Relaxed structures: CaWO4

Shear strain was applied to CaWO4 between [001] and [110]. The strain is the decrease of the right angle between them, in hundredths of a radian. Only the atoms relaxed in the strained cells.

CaWO4 (I41/a), +0.75% shear strain between [001] and [110], relaxed in PBEsol (our DFT code):
{"group": "P-1", "cell": {"a": 5.223, "b": 5.223, "c": 6.707, "alpha": 67.36, "beta": 67.36, "gamma": 90.0}, "sites": [["Ca", "2i", 0.1247, 0.8751, 0.25], ["O", "2i", 0.1325, 0.7801, 0.9237], ["O", "2i", 0.221, 0.5565, 0.5755], ["O", "2i", 0.2963, 0.1327, 0.4235], ["O", "2i", 0.4437, 0.2964, 0.9245], ["W", "2i", 0.376, 0.6253, 0.7501]]}

CaWO4 (I41/a), +0.75% shear strain between [001] and [110], relaxed in SOGGA (VASP):
{"group": "P-1", "cell": {"a": 5.225, "b": 5.225, "c": 6.694, "alpha": 67.31, "beta": 67.31, "gamma": 90.0}, "sites": [["Ca", "2i", 0.1249, 0.8753, 0.75], ["O", "2i", 0.1295, 0.2958, 0.425], ["O", "2i", 0.2209, 0.8704, 0.0751], ["O", "2i", 0.2961, 0.4453, 0.9258], ["O", "2i", 0.4453, 0.778, 0.4259], ["W", "2i", 0.3746, 0.6238, 0.2501]]}

CaWO4 (I41/a), +1.5% shear strain between [001] and [110], relaxed in r2SCAN (our DFT code):
{"group": "P-1", "cell": {"a": 5.243, "b": 5.243, "c": 6.728, "alpha": 67.62, "beta": 67.62, "gamma": 90.0}, "sites": [["Ca", "2i", 0.1244, 0.8752, 0.25], ["O", "2i", 0.136, 0.7812, 0.9214], ["O", "2i", 0.2208, 0.5579, 0.5769], ["O", "2i", 0.2977, 0.1361, 0.421], ["O", "2i", 0.4424, 0.298, 0.9225], ["W", "2i", 0.377, 0.6257, 0.7499]]}

CaWO4 (I41/a), +1.5% shear strain between [001] and [110], relaxed in PBEsol (our DFT code):
{"group": "P-1", "cell": {"a": 5.223, "b": 5.223, "c": 6.684, "alpha": 67.55, "beta": 67.55, "gamma": 90.0}, "sites": [["Ca", "2i", 0.1245, 0.8752, 0.2501], ["O", "2i", 0.1328, 0.7806, 0.9233], ["O", "2i", 0.2216, 0.5567, 0.5749], ["O", "2i", 0.2962, 0.133, 0.423], ["O", "2i", 0.4437, 0.2966, 0.9248], ["W", "2i", 0.3772, 0.6257, 0.7501]]}

CaWO4 (I41/a), +1.5% shear strain between [001] and [110], relaxed in SOGGA (VASP):
{"group": "P-1", "cell": {"a": 5.225, "b": 5.225, "c": 6.671, "alpha": 67.5, "beta": 67.5, "gamma": 90.0}, "sites": [["Ca", "2i", 0.1249, 0.8756, 0.7499], ["O", "2i", 0.13, 0.2958, 0.4244], ["O", "2i", 0.2204, 0.8702, 0.0755], ["O", "2i", 0.2961, 0.4454, 0.9264], ["O", "2i", 0.4452, 0.7774, 0.4263], ["W", "2i", 0.3744, 0.6227, 0.2499]]}

CaWO4 (I41/a), +2.25% shear strain between [001] and [110], relaxed in r2SCAN (our DFT code):
{"group": "P-1", "cell": {"a": 5.243, "b": 5.243, "c": 6.705, "alpha": 67.82, "beta": 67.82, "gamma": 90.0}, "sites": [["Ca", "2i", 0.1248, 0.8759, 0.7499], ["O", "2i", 0.1365, 0.2978, 0.4204], ["O", "2i", 0.2184, 0.8639, 0.0789], ["O", "2i", 0.2982, 0.4425, 0.9229], ["O", "2i", 0.4419, 0.7787, 0.4237], ["W", "2i", 0.374, 0.6221, 0.2499]]}

CaWO4 (I41/a), +2.25% shear strain between [001] and [110], relaxed in PBEsol (our DFT code):
{"group": "P-1", "cell": {"a": 5.224, "b": 5.224, "c": 6.661, "alpha": 67.75, "beta": 67.75, "gamma": 90.0}, "sites": [["Ca", "2i", 0.1241, 0.8752, 0.2501], ["O", "2i", 0.133, 0.7811, 0.9229], ["O", "2i", 0.2222, 0.5568, 0.5744], ["O", "2i", 0.2962, 0.1333, 0.4225], ["O", "2i", 0.4437, 0.2967, 0.9252], ["W", "2i", 0.3782, 0.626, 0.7502]]}

CaWO4 (I41/a), +2.25% shear strain between [001] and [110], relaxed in SOGGA (VASP):
{"group": "P-1", "cell": {"a": 5.225, "b": 5.225, "c": 6.648, "alpha": 67.69, "beta": 67.69, "gamma": 90.0}, "sites": [["Ca", "2i", 0.1241, 0.8752, 0.2501], ["O", "2i", 0.1301, 0.7801, 0.9241], ["O", "2i", 0.2233, 0.5551, 0.5732], ["O", "2i", 0.2957, 0.1304, 0.424], ["O", "2i", 0.4454, 0.2961, 0.9269], ["W", "2i", 0.3785, 0.6259, 0.7502]]}
